Ga4Al3N4P3 (Cm)

The starting structure is that of GaN (F-43m), with 3/7 of the Ga replaced by Al and 3/7 of the N replaced by P in one ordered arrangement.

Method
The geometry is from PBEsol (VASP, 520 eV cutoff) under symmetry constraints. Values from the machine-learned potential PET-MAD-S 1.6+D3(BJ) follow a separate relaxation.

Computing times, on virtual CPUs of a shared server
Method | k-points | Work | Runs | Total CPU time
PBEsol (VASP) | 4×4×2 or 8×8×3 | 3 cells of 14 to 28 atoms, relaxed | 26 | 6.3 h
r2SCAN+rVV10 (VASP) | 4×4×2 or 8×8×3 | 3 cells of 14 to 28 atoms, fixed geometry | 3 | 4.6 h
PET-MAD-S 1.6+D3(BJ) | n/a | 3 cells of 14 to 28 atoms, relaxed, some with phonons and elastic constants | 175 | 3.6 min
This crystal was computed as one of a series. A total includes any relaxation, mostly from another method's geometry, and further runs for band edges, spin states, other properties or references, whose cells and meshes can differ.

The formation energy's elemental references include orthorhombic P.

Structure
Monoclinic, Cm (No. 8), with a = 11.346 Å, b = 3.446 Å, c = 10.313 Å, β = 95.0°
N 2a (0.3924, 0, 0.3141), 2a (0.6813, 0, 0.4500), 2a (0.5299, 0, 0.9088), 2a (0.8260, 0, 0.0358)
Al 2a (0.9833, 0, 0.9837), 2a (0.5614, 0, 0.3077), 2a (0.6994, 0, 0.8971)
P 2a (0.1080, 0, 0.1751), 2a (0.9664, 0, 0.5941), 2a (0.2461, 0, 0.7618)
Ga 2a (0.3073, 0, 0.1385), 2a (0.8434, 0, 0.4001), 2a (0.1602, 0, 0.5485), 2a (0.4449, 0, 0.7347)

Properties
Property | PBEsol | PET-MAD-S 1.6+D3(BJ)
Formation energy (eV/atom) | −0.595 | −0.698
Bulk modulus (GPa) | n/a | 137

Stability
At 0 K, PET-MAD-S 1.6+D3(BJ) finds no imaginary vibration in a supercell of 56 atoms.